Au4Cu2LiZn2 (C2/m)

This crystal was built from Au4Cu2Zn3 (C2/m) by replacing 33.3% of the Zn by Li in an ordered pattern.

Method
Structure relaxed by r2SCAN in a DFT program. Relaxed separately: PBEsol and the machine-learned potential PET-OMAD-S.

Computing times, on virtual CPUs of a shared AMD EPYC server
Method | k-points | One run
r2SCAN | 9×9×6 | 2.4 min on 1 CPU
PBEsol | 9×9×6 | 89 s on 1 CPU
r2SCAN+SOC | 9×9×6 | 92 s on 6 CPUs
HSE06 | 9×9×6 | 76 s on 12 CPUs
PET-OMAD-S | n/a | under 1 s on 1 CPU
One run is the wall time to compute the 9-atom cell from scratch, at fixed geometry with those k-points, plus any analysis of its bands, orbitals and charges, which differs between methods.

r2SCAN: This metal's shear constants change too much with the k-mesh or smearing to give. The density of states is a broadened average over interpolated bands, and can be 20% or more from the value at the Fermi level itself.

Properties
Formation energy (eV/atom): r2SCAN gives −0.223, PBEsol gives −0.219, PET-OMAD-S gives −0.225
Volume per atom (Å³): r2SCAN gives 14.84, PBEsol gives 14.51, PET-OMAD-S gives 14.44
Bulk modulus (GPa): r2SCAN gives 123, PBEsol gives 134, PET-OMAD-S gives 127
Density of states within 0.4 eV of E_F (states/eV per atom): r2SCAN gives 0.25, PBEsol gives 0.26

It has no band gap in r2SCAN. It has none in HSE06 either.

Stability
At 0 K, PBEsol finds no imaginary vibration at the zone centre. Its r2SCAN energy of mixing from Au4Cu2Zn3 and Au4Cu2Li3 in the C2/m structure is −10 meV/atom.

Structure
Monoclinic, C2/m (No. 12), with a = 11.938 Å, b = 3.819 Å, c = 6.160 Å, β = 108.0°
Cu 4i (0.6703, 0, 0.002)
Li 2a (0, 0, 0)
Zn 4i (0.1200, 0, 0.685)
Au 4i (0.2217, 0, 0.315), 4i (0.5404, 0, 0.307)